Relaxed structures: Ir

In pure Ir, a fraction x of the Ir atoms was replaced by Ag. Every composition used one cell of 4 atoms, and the atoms and the lattice relaxed.

Ir (Fm-3m), relaxed in LAK (VASP):
{"group": "Fm-3m", "cell": {"a": 3.881}, "sites": [["Ir", "4a", 0, 0, 0]]}

AgIr3 (Pm-3m), relaxed in PBEsol (VASP):
{"group": "Pm-3m", "cell": {"a": 3.882}, "sites": [["Ag", "1a", 0, 0, 0], ["Ir", "3c", 0, 0.5, 0.5]]}

AgIr3 (Pm-3m), relaxed in LAK (VASP):
{"group": "Pm-3m", "cell": {"a": 3.963}, "sites": [["Ag", "1a", 0, 0, 0], ["Ir", "3c", 0, 0.5, 0.5]]}

AgIr (P4/mmm), spin-polarized, relaxed in PBEsol (VASP):
{"group": "P4/mmm", "cell": {"a": 2.672, "c": 4.29}, "sites": [["Ag", "1a", 0, 0, 0], ["Ir", "1d", 0.5, 0.5, 0.5]]}

AgIr (P4/mmm), spin-polarized, relaxed in LAK (VASP) (doubtful):
{"group": "P4/mmm", "cell": {"a": 2.733, "c": 4.64}, "sites": [["Ag", "1a", 0, 0, 0], ["Ir", "1d", 0.5, 0.5, 0.5]]}

Ag3Ir (Pm-3m), relaxed in PBEsol (VASP):
{"group": "Pm-3m", "cell": {"a": 3.987}, "sites": [["Ag", "3d", 0, 0, 0.5], ["Ir", "1b", 0.5, 0.5, 0.5]]}

Ag3Ir (Pm-3m), relaxed in LAK (VASP):
{"group": "Pm-3m", "cell": {"a": 4.149}, "sites": [["Ag", "3d", 0, 0, 0.5], ["Ir", "1b", 0.5, 0.5, 0.5]]}
